Relaxed structures: NbWSSe3

In NbWSSe3, one Nb atom in 4 (next to 4 S and 2 Se) was replaced by V, Sb or Ta. All runs used one cell of 24 atoms, in which the atoms and the lattice relaxed.

V substituting for Nb (next to 4 S and 2 Se) in NbWSSe3 (Pmm2), 1 in 4, relaxed in r2SCAN+rVV10:
{"group": "Amm2", "cell": {"a": 12.785, "b": 6.667, "c": 11.555}, "sites": [["Nb", "2a", 0, 0, 0.8396], ["Nb", "4e", 0.5, 0.2398, 0.412], ["S", "8f", 0.1194, 0.2422, 0.4156], ["Se", "4c", 0.1232, 0, 0.1691], ["Se", "4c", 0.1281, 0, 0.6639], ["Se", "4c", 0.3618, 0, 0.3326], ["Se", "4c", 0.3693, 0, 0.8319], ["Se", "8f", 0.3718, 0.2471, 0.0857], ["V", "2a", 0, 0, 0.3428], ["W", "2b", 0.5, 0, 0.1758], ["W", "2b", 0.5, 0, 0.6677], ["W", "4d", 0, 0.248, 0.5747]]}

V substituting for Nb (next to 4 S and 2 Se) in NbWSSe3 (Pmm2), 1 in 4, relaxed in rVV10:
{"group": "Amm2", "cell": {"a": 12.833, "b": 6.761, "c": 11.714}, "sites": [["Nb", "2a", 0, 0, 0.8389], ["Nb", "4e", 0.5, 0.2499, 0.9121], ["S", "8f", 0.1205, 0.2423, 0.4147], ["Se", "4c", 0.1252, 0, 0.1684], ["Se", "4c", 0.1299, 0, 0.6634], ["Se", "4c", 0.3633, 0, 0.8333], ["Se", "4c", 0.3634, 0, 0.3333], ["Se", "8f", 0.3701, 0.2498, 0.086], ["V", "2a", 0, 0, 0.342], ["W", "2b", 0.5, 0, 0.1738], ["W", "2b", 0.5, 0, 0.6737], ["W", "4d", 0, 0.2482, 0.574]]}

Sb substituting for Nb (next to 4 S and 2 Se) in NbWSSe3 (Pmm2), 1 in 4, relaxed in r2SCAN+rVV10:
{"group": "Amm2", "cell": {"a": 12.745, "b": 6.798, "c": 11.884}, "sites": [["Nb", "2a", 0, 0, 0.8451], ["Nb", "4e", 0.5, 0.2421, 0.9113], ["S", "8f", 0.1245, 0.2355, 0.9248], ["Sb", "2a", 0, 0, 0.3426], ["Se", "4c", 0.1246, 0, 0.6643], ["Se", "4c", 0.1305, 0, 0.1571], ["Se", "4c", 0.3655, 0, 0.8296], ["Se", "4c", 0.371, 0, 0.3296], ["Se", "8f", 0.3732, 0.2477, 0.5842], ["W", "2b", 0.5, 0, 0.1658], ["W", "2b", 0.5, 0, 0.6718], ["W", "4d", 0, 0.2416, 0.0774]]}

Sb substituting for Nb (next to 4 S and 2 Se) in NbWSSe3 (Pmm2), 1 in 4, relaxed in rVV10:
{"group": "Amm2", "cell": {"a": 12.761, "b": 6.913, "c": 12.06}, "sites": [["Nb", "2a", 0, 0, 0.8453], ["Nb", "4e", 0.5, 0.2483, 0.9117], ["S", "8f", 0.1263, 0.2336, 0.925], ["Sb", "2a", 0, 0, 0.3404], ["Se", "4c", 0.1264, 0, 0.664], ["Se", "4c", 0.1338, 0, 0.1557], ["Se", "4c", 0.3657, 0, 0.8301], ["Se", "4c", 0.3667, 0, 0.3305], ["Se", "8f", 0.3712, 0.2494, 0.5843], ["W", "2b", 0.5, 0, 0.169], ["W", "2b", 0.5, 0, 0.6703], ["W", "4d", 0, 0.2404, 0.0768]]}

Ta substituting for Nb (next to 4 S and 2 Se) in NbWSSe3 (Pmm2), 1 in 4, relaxed in r2SCAN+rVV10:
{"group": "Amm2", "cell": {"a": 12.808, "b": 6.704, "c": 11.613}, "sites": [["Nb", "2a", 0, 0, 0.8397], ["Nb", "4e", 0.5, 0.2406, 0.4116], ["S", "8f", 0.1216, 0.249, 0.4183], ["Se", "4c", 0.1262, 0, 0.1648], ["Se", "4c", 0.1278, 0, 0.6646], ["Se", "4c", 0.3629, 0, 0.3319], ["Se", "4c", 0.3698, 0, 0.8315], ["Se", "8f", 0.3725, 0.2475, 0.0854], ["Ta", "2a", 0, 0, 0.3416], ["W", "2b", 0.5, 0, 0.175], ["W", "2b", 0.5, 0, 0.6677], ["W", "4d", 0, 0.2479, 0.5763]]}

Ta substituting for Nb (next to 4 S and 2 Se) in NbWSSe3 (Pmm2), 1 in 4, relaxed in rVV10:
{"group": "Amm2", "cell": {"a": 12.861, "b": 6.798, "c": 11.766}, "sites": [["Nb", "2a", 0, 0, 0.6606], ["Nb", "4e", 0.5, 0.2491, 0.0886], ["S", "8f", 0.1227, 0.249, 0.0824], ["Se", "4c", 0.1282, 0, 0.3356], ["Se", "4c", 0.1296, 0, 0.8356], ["Se", "4c", 0.3639, 0, 0.1676], ["Se", "4c", 0.3645, 0, 0.6675], ["Se", "8f", 0.3708, 0.2498, 0.4147], ["Ta", "2a", 0, 0, 0.159], ["W", "2b", 0.5, 0, 0.3268], ["W", "2b", 0.5, 0, 0.8275], ["W", "4d", 0, 0.2479, 0.9241]]}
